Orthorhombic Zr6NbRh5 from first principles

The starting structure is a calculated one from the Alexandria database (agm006113191).

Method
We optimised the atoms and lattice with plane-wave r2SCAN in our DFT code, keeping the symmetry. We then ran the hybrid HSE06 (our DFT code) on the result. For comparison we relaxed it with PBEsol (our DFT code) and the machine-learned potential PET-OMat-S.

Computing times, on virtual CPUs of a shared AMD EPYC server
Method | k-points | One run
r2SCAN (our DFT code) | 7×7×7 | 2.6 min on 1 CPU
r2SCAN (VASP) | 7×7×7 | not given
PBEsol (our DFT code) | 7×7×7 | 95 s on 1 CPU
r2SCAN+SOC (our DFT code) | 7×7×7 | 2.3 min on 4 CPUs
HSE06 (our DFT code) | 7×7×7 | 94 s on 16 CPUs
HISS (our DFT code) | 7×7×7 | 79 s on 16 CPUs
PET-OMat-S | n/a | under 1 s on 1 CPU
One run is the wall time to compute the 12-atom cell from scratch, at fixed geometry with those k-points, plus any analysis of its bands, orbitals and charges, which differs between methods.

HSE06 tends to make a metal's bands too wide and its moments too large, so a GGA is often nearer to measurement. The density of states is a broadened average over interpolated bands, and can be 20% or more from the value at the Fermi level itself.

Structure
Orthorhombic, Immm (No. 71), with a = 4.636 Å, b = 6.685 Å, c = 13.868 Å
Zr 4g (0, 0.252, 0), 8l (0, 0.249, 0.3327)
Nb 2b (1/2, 0, 0)
Rh 2c (0, 0, 1/2), 4i (0, 0, 0.1677), 4j (0, 1/2, 0.1690)

Properties
Property | r2SCAN | HSE06 | PBEsol | PET-OMat-S
Formation energy (eV/atom) | −0.696 | n/a | −0.654 | −0.657
Volume per atom (Å³) | 17.91 | n/a | 17.44 | 18.15
Bulk modulus (GPa) | n/a | n/a | 174 | 154
Density of states within 0.4 eV of E_F (states/eV per atom) | 0.73 | 0.59 | 0.76 | n/a
Shear modulus (GPa) | n/a | n/a | 44 | 34
Debye temperature from elasticity (K) | n/a | n/a | 283 | 250
Highest phonon at Γ (cm⁻¹) | n/a | n/a | 218 | 208

It has no band gap in r2SCAN, and the states at the Fermi level are mainly Zr d and Rh d. It has none in HSE06 or HISS either.

Stability
At 0 K, PBEsol finds no imaginary vibration at the zone centre.